Relaxed structures: NiSb2Te4

Biaxial strain was applied to a sheet of NiSb2Te4 in its plane. Positive strain is tensile. Only the atoms relaxed in the strained cells.

A sheet of NiSb2Te4, relaxed in PBE (VASP):
7
Lattice="4.1175 0 0 -2.0588 3.5659 0 0 0 23.6692" pbc="T T F"
Te 0 0 6.577
Sb 2.059 1.189 8.366
Te 0 2.377 10.525
Ni 0 0 11.835
Te 2.059 1.189 13.144
Sb 0 2.377 15.303
Te 0 0 17.093

A sheet of NiSb2Te4, +1% biaxial strain in its plane, relaxed in PBE (VASP):
7
Lattice="4.1587 0 0 -2.0794 3.6016 0 0 0 23.6692" pbc="T T F"
Te 0 0 6.633
Sb 2.079 1.201 8.404
Te 0 2.401 10.537
Ni 0 0 11.835
Te 2.079 1.201 13.132
Sb 0 2.401 15.266
Te 0 0 17.036

A sheet of NiSb2Te4, +2% biaxial strain in its plane, relaxed in PBE (VASP):
7
Lattice="4.1999 0 0 -2.0999 3.6372 0 0 0 23.6692" pbc="T T F"
Te 0 0 6.69
Sb 2.1 1.212 8.44
Te 0 2.425 10.549
Ni 0 0 11.835
Te 2.1 1.212 13.12
Sb 0 2.425 15.229
Te 0 0 16.979

A sheet of NiSb2Te4, +3% biaxial strain in its plane, relaxed in PBE (VASP):
7
Lattice="4.2411 0 0 -2.1205 3.6729 0 0 0 23.6692" pbc="T T F"
Te 0 0 6.752
Sb 2.121 1.224 8.477
Te 0 2.449 10.564
Ni 0 0 11.835
Te 2.121 1.224 13.105
Sb 0 2.449 15.192
Te 0 0 16.917
